Trigonal Ca3Ce3CdPb from first principles

Ca3Ce3CdPb was built from Ca3Pb (Pm-3m) by making a 1 + 1 superlattice of Ca and La (111) planes, then replacing 50% of the Pb by Cd in an ordered pattern, then replacing La by Ce.

How was it computed?
Structure relaxed by PBEsol in our DFT code. Also run on that structure: RPBE (VASP). Relaxed separately: the machine-learned potential MACE-MPA-0.

Computing times, on virtual CPUs of a shared Intel Xeon (Granite Rapids) server
Method | k-points | One run
PBEsol (our DFT code) | 6×6×6 | 2.2 min on 2 CPUs
RPBE (VASP) | 6×6×6 | not given
MACE-MPA-0 | n/a | under 1 s on 1 CPU
One run is the wall time to compute the 8-atom cell from scratch, at fixed geometry with those k-points, plus any analysis of its bands, orbitals and charges, which differs between methods.

A machine-learned potential finds that this structure, once disturbed, distorts and gains at least 30 meV per atom. The density of states is a broadened average over interpolated bands, and can be 20% or more from the value at the Fermi level itself. The spins were started parallel, and another order may lie lower.

What does the calculation predict?
Formation energy (eV/atom): PBEsol gives −0.055, MACE-MPA-0 gives −0.086
Spin moment per atom (μB): PBEsol gives 0.34, RPBE gives 0.49
Volume per atom (Å³): PBEsol gives 28.73, MACE-MPA-0 gives 30.68
Bulk modulus (GPa): MACE-MPA-0 gives 30
Density of states at E_F (states/eV per atom): PBEsol gives 2.66, RPBE gives 2.25

It has no band gap in PBEsol.

What is known of its stability?
At 0 K, MACE-MPA-0 finds it unstable, with imaginary vibration at the zone centre (down to 44i cm⁻¹).

Where are the atoms?
{"space_group": "R-3m (No. 166, hexagonal axes)", "abc_angstrom": [6.734, 6.734, 17.556], "angles": [90, 90, 120], "sites": [["Ce", "9e", 0, 0.5, 0], ["Ca", "9d", 0, 0.5, 0.5], ["Cd", "3a", 0, 0, 0], ["Pb", "3b", 0, 0, 0.5]]}